Relaxed structures: In2Ga2PAs3

One point defect at a time was put into In2Ga2PAs3: In vacancy (next to 3 As and 1 P); F interstitial. The perfect cell has 32 atoms. Its lattice was held, and the atoms relaxed.

A neutral In vacancy (next to 3 As and 1 P) in In2Ga2PAs3 (Pm), 32-atom cell, spin-polarized, relaxed in r2SCAN:
31
Lattice="5.8156 -8.2222 0.0043 5.8156 8.2222 0.0043 -5.8094 0 8.2823" pbc="T T T"
As 6.982 0 0.134
As 4.259 -6.045 2.193
In 5.842 -3.872 2.187
As 4.334 -1.57 2.202
In -0.012 0 2.181
As 4.334 1.57 2.202
In 5.842 3.872 2.187
As 4.259 6.045 2.193
Ga 2.856 -6.214 4.223
P 1.581 -4.129 4.238
Ga 2.852 -2.004 4.158
P 7.376 0 4.163
Ga 2.852 2.004 4.158
P 1.581 4.129 4.238
Ga 2.856 6.214 4.223
P 1.503 0 4.281
As 4.458 -2.045 6.045
Ga 5.871 0 5.971
As 4.458 2.045 6.045
Ga 0.051 -4.114 6.092
As -1.333 -2.045 6.109
As -1.333 2.045 6.109
Ga 0.051 4.114 6.092
Ga 0.1 0 6.206
As -4.547 0 8.124
As 1.372 -4.092 8.192
In 2.902 -1.953 8.207
In 2.902 1.953 8.207
As 1.372 4.092 8.192
In -2.87 -2 8.274
In -2.87 2 8.274

A neutral In vacancy (next to 3 As and 1 P) in In2Ga2PAs3 (Pm), 32-atom cell, spin-polarized, relaxed in PBEsol:
31
Lattice="5.7956 -8.2031 0.0044 5.7956 8.2031 0.0044 -5.7893 0 8.2537" pbc="T T T"
In 2.96 -2.004 0.022
In 2.96 2.004 0.022
As 6.891 0 0.193
As 4.236 -6.041 2.183
In 5.809 -3.873 2.178
As 4.387 -1.539 2.2
In -0.006 0 2.172
As 4.387 1.539 2.2
In 5.809 3.873 2.178
As 4.236 6.041 2.183
Ga 2.855 -2.004 4.115
P 7.3 0 4.092
Ga 2.855 2.004 4.115
Ga 2.823 -6.211 4.205
P 1.577 -4.116 4.217
P 1.577 4.116 4.217
Ga 2.823 6.211 4.205
P 1.51 0 4.264
Ga 5.855 0 5.949
As 4.435 -2.036 6.032
As 4.435 2.036 6.032
Ga 0.047 -4.102 6.067
As -1.336 -2.035 6.085
As -1.336 2.035 6.085
Ga 0.047 4.102 6.067
Ga 0.106 0 6.187
As -4.509 0 8.101
As 1.37 -4.086 8.167
In 2.872 -1.927 8.18
In 2.872 1.927 8.18
As 1.37 4.086 8.167

A neutral F interstitial in In2Ga2PAs3 (Pm), 32-atom cell, relaxed in r2SCAN:
33
Lattice="5.8156 -8.2222 0.0043 5.8156 8.2222 0.0043 -5.8094 0 8.2823" pbc="T T T"
F 4.282 4.111 0.018
In 5.771 4.111 2.096
As 4.236 -6.175 2.208
In 5.819 -4.111 2.221
As 4.236 -2.047 2.208
In 0.063 0.019 2.182
In 5.878 -0.019 2.187
As 4.243 1.995 2.254
As 4.243 6.227 2.254
Ga 2.849 -6.161 4.216
P 1.536 -4.111 4.225
Ga 2.849 -2.061 4.216
Ga 2.851 2.044 4.24
Ga 2.851 6.178 4.24
P 1.566 -0.005 4.265
P 7.381 0.005 4.269
P 1.559 4.111 4.266
As 4.487 -2.024 6.043
As -1.329 2.024 6.039
Ga 0.019 -4.111 6.061
As -1.343 -2.048 6.074
Ga 0.059 -0.01 6.097
Ga 5.874 0.01 6.102
As 4.473 2.048 6.079
Ga 0.033 4.111 6.143
As 1.214 -4.111 8.181
In 3.02 -2.205 8.224
In -2.854 -2.019 8.213
As 1.38 -0.062 8.178
As -4.436 0.062 8.174
In 2.962 2.019 8.217
In -2.795 2.205 8.22
As 1.423 4.111 8.177

A neutral F interstitial in In2Ga2PAs3 (Pm), 32-atom cell, relaxed in PBEsol:
33
Lattice="5.7956 -8.2031 0.0044 5.7956 8.2031 0.0044 -5.7893 0 8.2537" pbc="T T T"
In 5.766 4.102 2.105
As 4.226 -6.163 2.2
In 5.802 -4.102 2.222
As 4.226 -2.04 2.2
In 0.06 0.013 2.177
In 5.856 -0.013 2.181
As 4.229 2 2.242
As 4.229 6.203 2.242
Ga 2.834 -6.149 4.199
P 1.535 -4.102 4.214
Ga 2.834 -2.055 4.199
P 1.561 -0.004 4.246
P 7.357 0.004 4.25
Ga 2.831 2.046 4.223
Ga 2.831 6.157 4.223
P 1.544 4.102 4.265
Ga 0.019 -4.102 6.043
As -1.337 -2.044 6.05
As 4.468 -2.015 6.022
As -1.327 2.015 6.017
Ga 0.058 -0.01 6.072
Ga 5.853 0.01 6.077
As 4.458 2.044 6.054
Ga 0.016 4.102 6.143
As -4.42 0.06 8.148
As 1.217 -4.102 8.161
In 3.004 -2.189 8.193
In -2.84 -2.014 8.183
As 1.375 -0.06 8.152
In 2.956 2.014 8.187
In -2.792 2.189 8.188
F -1.494 4.102 8.234
As 1.423 4.102 8.16
